Relaxed structures: BiSbSeTe2

A second layer was laid on a sheet of BiSbSeTe2, in different stackings. The atoms and the in-plane lattice relaxed, and the threefold axis kept the layers from sliding.

A sheet of BiSbSeTe2, two layers, parallel, Te over Sb, relaxed in PBE+D3(BJ) (VASP):
10
Lattice="4.2167 0 0 -2.1083 3.6518 0 0 0 30.3599" pbc="T T F"
Te 2.108 1.217 6.497
Bi 0 2.435 8.308
Se 0 0 10.185
Sb 2.108 1.217 11.938
Te 0 2.435 13.675
Te 2.108 1.217 16.682
Bi 0 2.435 18.502
Se 0 0 20.373
Sb 2.108 1.217 22.135
Te 0 2.435 23.864

A sheet of BiSbSeTe2, two layers, turned 180°, Te over Sb, relaxed in PBE+D3(BJ) (VASP):
10
Lattice="4.2187 0 0 -2.1093 3.6535 0 0 0 30.3599" pbc="T T F"
Te 2.109 1.218 6.566
Bi 0 2.436 8.375
Se 0 0 10.253
Sb 2.109 1.218 12.009
Te 0 2.436 13.748
Te 2.109 1.218 16.612
Bi 0 0 18.43
Se 0 2.436 20.305
Sb 2.109 1.218 22.066
Te 0 0 23.795
